Relaxed structures: YVO4

In YVO4, one V atom in 4 was replaced by Fe, Cu or Te. All runs used one cell of 24 atoms, in which the atoms and the lattice relaxed.

Fe substituting for V in YVO4 (I41/a), 1 in 4, spin-polarized, relaxed in r2SCAN (VASP):
24
Lattice="-2.5208 -2.5639 -5.5898 2.5208 2.5639 -5.5898 4.9411 -5.0271 0" pbc="T T T"
O 3.748 -3.228 -10.261
O 1.195 -1.801 -10.328
V 2.445 -5.052 -8.361
Y 4.966 -2.488 -8.356
Fe 2.496 0.025 -8.26
O 3.203 -3.777 -7.467
O 1.717 -1.361 -7.548
O 0.692 -3.793 -6.487
O 5.704 -3.733 -6.496
O -0.743 -1.285 -6.487
O 4.229 -1.244 -6.496
V 4.932 -5.019 -5.612
Y -2.504 -2.569 -5.6
Y 2.453 -2.509 -5.6
O 3.664 -4.313 -4.671
O 1.276 -0.712 -4.738
O 6.218 -3.209 -3.708
O 3.715 -1.768 -3.708
O 1.2 -3.223 -3.642
O -1.251 -1.854 -3.642
Y 2.496 0.025 -2.832
O 0.753 -1.152 -1.958
O 4.209 -3.764 -1.877
V 2.48 -2.522 -0.022

Fe substituting for V in YVO4 (I41/a), 1 in 4, spin-polarized, relaxed in PBEsol (VASP):
24
Lattice="-2.5133 -2.5545 -5.5492 2.5133 2.5545 -5.5492 4.9126 -4.9951 0" pbc="T T T"
O 3.731 -3.207 -10.18
O 1.186 -1.789 -10.25
V 2.428 -5.024 -8.295
Y 4.941 -2.469 -8.296
Fe 2.485 0.028 -8.196
O 1.7 -1.356 -7.488
O 3.19 -3.748 -7.405
O 5.681 -3.7 -6.455
O 4.201 -1.239 -6.455
O 0.691 -3.766 -6.448
O -0.748 -1.286 -6.448
V 4.902 -4.986 -5.578
Y -2.497 -2.561 -5.559
Y 2.44 -2.491 -5.559
O 1.27 -0.708 -4.701
O 3.638 -4.286 -4.631
O 6.188 -3.187 -3.687
O 3.694 -1.751 -3.687
O 1.209 -3.194 -3.614
O -1.266 -1.858 -3.614
Y 2.485 0.028 -2.812
O 4.179 -3.745 -1.855
O 0.757 -1.142 -1.939
V 2.467 -2.507 -0.029

Cu substituting for V in YVO4 (I41/a), 1 in 4, spin-polarized, relaxed in r2SCAN (VASP):
24
Lattice="-2.5296 -2.5284 -5.6182 2.5296 2.5284 -5.6182 5.0605 -5.0581 0" pbc="T T T"
O 1.221 -1.777 -10.36
O 3.787 -3.218 -10.308
Y 5.06 -2.529 -8.387
Cu 2.53 0 -8.426
O 3.254 -3.786 -7.508
O 1.77 -1.405 -7.528
O 0.688 -3.799 -6.549
O 5.807 -3.758 -6.495
O -0.688 -1.258 -6.549
O 4.314 -1.301 -6.495
Y 2.538 -7.556 -5.616
Y 2.523 -2.56 -5.616
V 0.031 0.003 -5.616
V 5.029 -0.003 -5.616
O 3.804 -4.369 -4.69
O 1.309 -0.752 -4.741
O 1.393 -3.301 -3.714
O 6.335 -3.252 -3.724
O -1.393 -1.756 -3.714
O 3.786 -1.807 -3.724
Y 2.53 0 -2.852
V 5.06 -2.529 -2.81
O 4.336 -3.801 -1.89
O 0.76 -1.124 -1.91

Cu substituting for V in YVO4 (I41/a), 1 in 4, spin-polarized, relaxed in PBEsol (VASP):
24
Lattice="-2.5148 -2.5129 -5.5797 2.5148 2.5129 -5.5797 5.032 -5.0283 0" pbc="T T T"
O 1.212 -1.768 -10.282
O 3.77 -3.214 -10.232
Cu 2.515 -0.001 -8.367
Y 5.031 -2.515 -8.337
O 3.241 -3.758 -7.451
O 1.753 -1.397 -7.466
O 0.704 -3.771 -6.51
O 5.771 -3.73 -6.456
O -0.703 -1.256 -6.51
O 4.291 -1.299 -6.456
Y 2.528 -7.52 -5.581
Y 2.505 -2.535 -5.581
V 0.026 0.001 -5.579
V 5.005 -0.002 -5.579
O 3.778 -4.329 -4.652
O 1.304 -0.746 -4.702
O 1.388 -3.285 -3.698
O 6.307 -3.237 -3.703
O 3.756 -1.792 -3.703
O -1.386 -1.742 -3.698
V 5.031 -2.515 -2.791
Y 2.515 -0.001 -2.822
O 4.307 -3.785 -1.872
O 0.763 -1.117 -1.886

Te substituting for V in YVO4 (I41/a), 1 in 4, spin-polarized, relaxed in r2SCAN (VASP):
24
Lattice="-2.5579 -2.4775 -5.581 2.5579 2.4775 -5.581 5.2767 -5.1154 0" pbc="T T T"
V 2.631 -2.549 -11.143
O 3.912 -3.292 -10.275
O 1.371 -1.728 -10.224
O 0.92 0.748 -9.22
Y 0.04 -2.518 -8.351
Y 5.236 -2.598 -8.322
O 3.435 -3.844 -7.458
O 1.878 -1.343 -7.468
O 6.029 -3.861 -6.46
O 0.81 -3.75 -6.468
O -0.73 -1.285 -6.468
O 4.444 -1.334 -6.46
Y 2.698 -2.59 -5.599
Y 7.775 -2.605 -5.599
V 0.007 -0.009 -5.562
O 4.003 -4.381 -4.694
O 1.267 -0.83 -4.643
O 6.494 -3.401 -3.708
O 3.979 -1.794 -3.708
O 1.718 -3.305 -3.638
Te 0.04 -2.518 -3.046
V 5.236 -2.598 -2.828
O 4.48 -3.829 -1.877
O 0.76 -1.215 -1.887

Te substituting for V in YVO4 (I41/a), 1 in 4, spin-polarized, relaxed in PBEsol (VASP):
24
Lattice="-2.5423 -2.4621 -5.5421 2.5423 2.4621 -5.5421 5.2625 -5.1021 0" pbc="T T T"
V 2.631 -2.538 -11.056
O 3.908 -3.308 -10.207
O 1.397 -1.689 -10.115
Y 5.218 -2.596 -8.27
Y 0.045 -2.507 -8.285
O 3.431 -3.83 -7.415
O 1.843 -1.356 -7.374
O 6.018 -3.867 -6.426
O 0.827 -3.739 -6.431
O -0.738 -1.274 -6.431
O 4.418 -1.324 -6.426
Y 2.69 -2.583 -5.564
Y 7.746 -2.608 -5.564
V 0 -0.013 -5.514
O 3.986 -4.346 -4.665
O 1.234 -0.862 -4.573
O 6.483 -3.408 -3.694
O 1.7 -3.327 -3.654
O 3.953 -1.783 -3.694
O -1.611 -1.686 -3.654
Te 0.045 -2.507 -3.008
V 5.218 -2.596 -2.827
O 4.463 -3.824 -1.872
O 0.788 -1.196 -1.832
